Dy3FeAlS7 (P63)

The starting structure is Materials Project mp-1191911.

Method
VASP relaxed the atoms and the lattice in PBE, with PBE PAW potentials (Al, S, Fe_pv, Dy_3), a 520 eV cutoff, Gaussian smearing of 0.05 eV and 3×3×4 k-points along the computed cell's own vectors. The spins are collinear and spin–orbit coupling is left out, so no moment has an orbital part. An atom's moment is the part within a sphere round it, so the atoms' moments needn't add up to the cell's.

Computing times, on virtual CPUs of a shared Intel Xeon server
Method | k-points | Work | Runs | Total CPU time
PBE (VASP) | 3×3×4 | 1 cell of 24 atoms, relaxed | 3 | 4.8 h
A total includes any relaxation, mostly from another method's geometry, and further runs for band edges, spin states, other properties or references, whose cells and meshes can differ.

The 4f electrons of Dy are frozen in the core, as in Dy³⁺, so no computed moment includes theirs. By Hund's rules the free ion has 10 μB, from spin and orbit together, and a crystal's field can lower that. The PBE formation energy is against the pure elements, each relaxed by the same method. It includes the fitted corrections of Wang et al. (2021) that the Materials Project uses: −0.503 eV for each S. In a test on known compounds, such values lay typically 0.05 eV per atom from measured enthalpies, and over 0.18 in one case of ten. It doesn't show whether the crystal is stable against other compounds.

Structure
The crystal is hexagonal, P63 (No. 173), with a = 9.457 Å, c = 6.198 Å. These and the sites are of the conventional cell, and the computed one has 24 atoms.

Element | Site | Position | Spin moment in PBE, without the 4f electrons of Dy (μB)
Al | 2b | 1/3, 2/3, 0.1500 | 0.00
S | 6c | 0.0962, 0.2170, 0.3280 | 0.00
S | 6c | 0.5231, 0.0860, 0.4982 | 0.00
S | 2b | 2/3, 1/3, 0.0110 | 0.00
Fe | 2a | 0, 0, 0.0742 | 0.00
Dy | 6c | 0.3748, 0.2141, 0.2233 | 0.00

Results
Net spin moment of the 24-atom cell, without the 4f electrons of Dy: PBE gives 0.00 μB
Formation energy: PBE gives −1.853 eV/atom
Volume: PBE gives 20.00 Å³ per atom

In PBE the state given has no atom with a moment of 0.1 μB or more, and a gap at the computed k-points. Its spins started with sizes of 5 μB on Fe. The crystal was first relaxed from a start with parallel spins, and one other pattern of signs was then tried at that geometry. That ended with much the same moments as the first. An order that wasn't tried may lie lower. The relaxation kept the symmetry of the atoms and their starting spins. Any distortions of under 0.02 Å were then averaged out.